Relaxed structures: FeCo3N

A uniaxial stress strained FeCo3N along [110]. Positive strain is tensile. Indices refer to the conventional cell of the ordered crystal (Pm-3m). The atoms and the rest of the lattice relaxed, so that the only stress is the imposed one.

FeCo3N (Pm-3m), spin-polarized, relaxed in LDA (GPAW):
{"group": "Pm-3m", "cell": {"a": 3.656}, "sites": [["Co", "3c", 0, 0.5, 0.5], ["Fe", "1a", 0, 0, 0], ["N", "1b", 0.5, 0.5, 0.5]]}

FeCo3N (Pm-3m), -1.2% uniaxial strain along [110], spin-polarized, relaxed in PBEsol (VASP):
{"group": "Cmmm", "cell": {"a": 5.149, "b": 5.239, "c": 3.693}, "sites": [["Co", "2b", 0, 0.5, 0], ["Co", "4f", 0.25, 0.25, 0.5], ["Fe", "2a", 0, 0, 0], ["N", "2c", 0, 0.5, 0.5]]}

FeCo3N (Pm-3m), +1.2% uniaxial strain along [110], spin-polarized, relaxed in PBEsol (VASP):
{"group": "Cmmm", "cell": {"a": 5.186, "b": 5.274, "c": 3.677}, "sites": [["Co", "2b", 0, 0.5, 0], ["Co", "4f", 0.25, 0.25, 0.5], ["Fe", "2a", 0, 0, 0], ["N", "2c", 0, 0.5, 0.5]]}

FeCo3N (Pm-3m), +2.4% uniaxial strain along [110], spin-polarized, relaxed in PBEsol (VASP):
{"group": "Cmmm", "cell": {"a": 5.161, "b": 5.337, "c": 3.668}, "sites": [["Co", "2b", 0, 0.5, 0], ["Co", "4f", 0.25, 0.25, 0.5], ["Fe", "2a", 0, 0, 0], ["N", "2c", 0, 0.5, 0.5]]}

FeCo3N (Pm-3m), +2.4% uniaxial strain along [110], spin-polarized, relaxed in LDA (GPAW):
{"group": "Cmmm", "cell": {"a": 5.115, "b": 5.294, "c": 3.639}, "sites": [["Co", "2b", 0, 0.5, 0], ["Co", "4f", 0.25, 0.25, 0.5], ["Fe", "2a", 0, 0, 0], ["N", "2c", 0, 0.5, 0.5]]}

FeCo3N (Pm-3m), +2.4% uniaxial strain along [110], other dimensions held, spin-polarized, relaxed in PBEsol (VASP):
{"group": "Cmmm", "cell": {"a": 5.212, "b": 5.337, "c": 3.685}, "sites": [["Co", "2b", 0, 0.5, 0], ["Co", "4f", 0.25, 0.25, 0.5], ["Fe", "2a", 0, 0, 0], ["N", "2c", 0, 0.5, 0.5]]}
